Relaxed structures: MgSc2MoO6

One point defect at a time was put into MgSc2MoO6: Sc-on-Mo antisite; O interstitial. The perfect cell has 40 atoms. Its lattice was held, and the atoms relaxed.

MgSc2MoO6 (R3), spin-polarized, relaxed in r2SCAN:
{"group": "R3", "cell": {"a": 5.26, "c": 14.086}, "sites": [["Mg", "3a", 0, 0, 0.9999], ["Mo", "3a", 0, 0, 0.4927], ["O", "9b", 0.0352, 0.3527, 0.5612], ["O", "9b", 0.0392, 0.6738, 0.0636], ["Sc", "3a", 0, 0, 0.2877], ["Sc", "3a", 0, 0, 0.7893]]}

MgSc2MoO6 (R3), spin-polarized, relaxed in PBEsol:
{"group": "R3", "cell": {"a": 5.235, "c": 14.066}, "sites": [["Mg", "3a", 0, 0, 0.9963], ["Mo", "3a", 0, 0, 0.4886], ["O", "9b", 0.0351, 0.3511, 0.5578], ["O", "9b", 0.0399, 0.6732, 0.0601], ["Sc", "3a", 0, 0, 0.2838], ["Sc", "3a", 0, 0, 0.7864]]}

A neutral Sc-on-Mo antisite in MgSc2MoO6 (R3), 40-atom cell, spin-polarized, relaxed in r2SCAN:
{"group": "R3", "cell": {"a": 10.52, "c": 14.086}, "sites": [["Mg", "3a", 0, 0, 0.4965], ["Mg", "9b", 0.0035, 0.5003, 0.4981], ["Mo", "9b", 0.0034, 0.4982, 0.0044], ["O", "9b", 0.0141, 0.3394, 0.9391], ["O", "9b", 0.0171, 0.1826, 0.4356], ["O", "9b", 0.0215, 0.8363, 0.9353], ["O", "9b", 0.0217, 0.6834, 0.4336], ["O", "9b", 0.1519, 0.003, 0.1054], ["O", "9b", 0.1555, 0.6695, 0.9411], ["O", "9b", 0.1567, 0.1464, 0.6017], ["O", "9b", 0.1658, 0.4778, 0.4336], ["Sc", "3a", 0, 0, 0.204], ["Sc", "3a", 0, 0, 0.7047], ["Sc", "3a", 0, 0, 0.9965], ["Sc", "9b", 0.0023, 0.5066, 0.2116], ["Sc", "9b", 0.0046, 0.5027, 0.712]]}

A neutral Sc-on-Mo antisite in MgSc2MoO6 (R3), 40-atom cell, spin-polarized, relaxed in PBEsol:
{"group": "R3", "cell": {"a": 10.471, "c": 14.066}, "sites": [["Mg", "3a", 0, 0, 0.4972], ["Mg", "9b", 0.0002, 0.4992, 0.4982], ["Mo", "9b", 0.0023, 0.4999, 0.0056], ["O", "9b", 0.014, 0.3418, 0.9386], ["O", "9b", 0.0206, 0.1842, 0.4351], ["O", "9b", 0.0209, 0.6843, 0.4336], ["O", "9b", 0.0224, 0.8368, 0.9353], ["O", "9b", 0.1507, 0.0009, 0.1041], ["O", "9b", 0.1575, 0.6714, 0.9397], ["O", "9b", 0.1587, 0.1478, 0.6033], ["O", "9b", 0.1651, 0.4789, 0.4344], ["Sc", "3a", 0, 0, 0.2049], ["Sc", "3a", 0, 0, 0.7071], ["Sc", "3a", 0, 0, 0.9976], ["Sc", "9b", 0.0032, 0.5009, 0.7103], ["Sc", "9b", 0.1628, 0.8288, 0.5451]]}

A neutral O interstitial in MgSc2MoO6 (R3), 40-atom cell, spin-polarized, relaxed in r2SCAN:
{"group": "R3", "cell": {"a": 10.52, "c": 14.086}, "sites": [["Mg", "3a", 0, 0, 0.002], ["Mg", "9b", 0.1704, 0.3432, 0.3253], ["Mo", "3a", 0, 0, 0.4871], ["Mo", "9b", 0.0031, 0.4997, 0.5035], ["O", "3a", 0, 0, 0.3626], ["O", "9b", 0.0044, 0.145, 0.596], ["O", "9b", 0.0203, 0.1798, 0.9351], ["O", "9b", 0.0264, 0.6875, 0.9407], ["O", "9b", 0.0287, 0.3398, 0.431], ["O", "9b", 0.1457, 0.468, 0.9255], ["O", "9b", 0.1522, 0.6691, 0.1263], ["O", "9b", 0.1583, 0.6726, 0.4352], ["O", "9b", 0.1585, 0.1448, 0.1055], ["Sc", "3a", 0, 0, 0.2167], ["Sc", "3a", 0, 0, 0.7043], ["Sc", "9b", 0.0061, 0.4985, 0.7117], ["Sc", "9b", 0.1647, 0.8268, 0.5443]]}

A neutral O interstitial in MgSc2MoO6 (R3), 40-atom cell, spin-polarized, relaxed in PBEsol:
{"group": "R3", "cell": {"a": 10.471, "c": 14.066}, "sites": [["Mg", "3a", 0, 0, 0.0029], ["Mg", "9b", 0.1672, 0.8289, 0.3293], ["Mo", "3a", 0, 0, 0.4873], ["Mo", "9b", 0.004, 0.4994, 0.5052], ["O", "3a", 0, 0, 0.3599], ["O", "9b", 0.0065, 0.8159, 0.4531], ["O", "9b", 0.0203, 0.1795, 0.9357], ["O", "9b", 0.0262, 0.6898, 0.939], ["O", "9b", 0.0279, 0.3449, 0.4316], ["O", "9b", 0.1442, 0.0011, 0.5943], ["O", "9b", 0.1444, 0.466, 0.9254], ["O", "9b", 0.1583, 0.6695, 0.4361], ["O", "9b", 0.1594, 0.146, 0.1068], ["Sc", "3a", 0, 0, 0.2177], ["Sc", "3a", 0, 0, 0.7026], ["Sc", "9b", 0.0053, 0.4995, 0.713], ["Sc", "9b", 0.166, 0.8302, 0.5447]]}
